Relaxed structures: MgCdZnHgS4

In MgCdZnHgS4, every Hg atom was replaced by Be, Sn or Pb. Each began in the structure of MgCdZnHgS4, and the atoms and the lattice relaxed within its symmetry.

MgCdZnHgS4 (I-4), relaxed in HSE06 (VASP):
{"group": "I-4", "cell": {"a": 5.732, "c": 11.382}, "sites": [["Cd", "2b", 0, 0, 0.5], ["Hg", "2c", 0, 0.5, 0.25], ["Mg", "2a", 0, 0, 0], ["S", "8g", 0.2267, 0.2583, 0.8727], ["Zn", "2d", 0, 0.5, 0.75]]}

MgCdBeZnS4 (I-4), relaxed in PBEsol (GPAW):
{"group": "I-4", "cell": {"a": 5.354, "c": 11.049}, "sites": [["Be", "2c", 0, 0.5, 0.25], ["Cd", "2b", 0, 0, 0.5], ["Mg", "2a", 0, 0, 0], ["S", "8g", 0.2268, 0.7392, 0.1415], ["Zn", "2d", 0, 0.5, 0.75]]}

MgCdBeZnS4 (I-4), relaxed in r2SCAN (VASP):
{"group": "I-4", "cell": {"a": 5.392, "c": 11.082}, "sites": [["Be", "2c", 0, 0.5, 0.25], ["Cd", "2b", 0, 0, 0.5], ["Mg", "2a", 0, 0, 0], ["S", "8g", 0.2246, 0.7411, 0.1413], ["Zn", "2d", 0, 0.5, 0.75]]}

MgCdZnSnS4 (I-4), relaxed in PBEsol (GPAW):
{"group": "I-4", "cell": {"a": 5.928, "c": 11.061}, "sites": [["Cd", "2b", 0, 0, 0.5], ["Mg", "2a", 0, 0, 0], ["S", "8g", 0.2129, 0.2764, 0.8797], ["Sn", "2c", 0, 0.5, 0.25], ["Zn", "2d", 0, 0.5, 0.75]]}

MgCdZnSnS4 (I-4), relaxed in r2SCAN (VASP):
{"group": "I-4", "cell": {"a": 5.976, "c": 11.108}, "sites": [["Cd", "2b", 0, 0, 0.5], ["Mg", "2a", 0, 0, 0], ["S", "8g", 0.21, 0.2746, 0.88], ["Sn", "2c", 0, 0.5, 0.25], ["Zn", "2d", 0, 0.5, 0.75]]}

MgCdZnPbS4 (I-4), relaxed in PBEsol (GPAW):
{"group": "I-4", "cell": {"a": 5.954, "c": 11.091}, "sites": [["Cd", "2b", 0, 0, 0.5], ["Mg", "2a", 0, 0, 0], ["Pb", "2c", 0, 0.5, 0.25], ["S", "8g", 0.2096, 0.2795, 0.8817], ["Zn", "2d", 0, 0.5, 0.75]]}

MgCdZnPbS4 (I-4), relaxed in r2SCAN (VASP):
{"group": "I-4", "cell": {"a": 6.01, "c": 11.108}, "sites": [["Cd", "2b", 0, 0, 0.5], ["Mg", "2a", 0, 0, 0], ["Pb", "2c", 0, 0.5, 0.25], ["S", "8g", 0.2069, 0.2776, 0.882], ["Zn", "2d", 0, 0.5, 0.75]]}

MgCdZnPbS4 (I-4), held on the lattice of MgCdZnHgS4, relaxed in HSE06 (VASP):
{"group": "I-4", "cell": {"a": 5.732, "c": 11.382}, "sites": [["Cd", "2b", 0, 0, 0.5], ["Mg", "2a", 0, 0, 0], ["Pb", "2c", 0, 0.5, 0.25], ["S", "8g", 0.2065, 0.2766, 0.8821], ["Zn", "2d", 0, 0.5, 0.75]]}

MgCdZnPbS4 (I-4), held on the lattice of MgCdZnHgS4, relaxed in PBEsol (GPAW):
{"group": "I-4", "cell": {"a": 5.686, "c": 11.287}, "sites": [["Cd", "2b", 0, 0, 0.5], ["Mg", "2a", 0, 0, 0], ["Pb", "2c", 0, 0.5, 0.25], ["S", "8g", 0.2074, 0.2795, 0.8817], ["Zn", "2d", 0, 0.5, 0.75]]}

MgCdZnPbS4 (I-4), held on the lattice of MgCdZnHgS4, relaxed in r2SCAN (VASP):
{"group": "I-4", "cell": {"a": 5.728, "c": 11.329}, "sites": [["Cd", "2b", 0, 0, 0.5], ["Mg", "2a", 0, 0, 0], ["Pb", "2c", 0, 0.5, 0.25], ["S", "8g", 0.2049, 0.2777, 0.8819], ["Zn", "2d", 0, 0.5, 0.75]]}
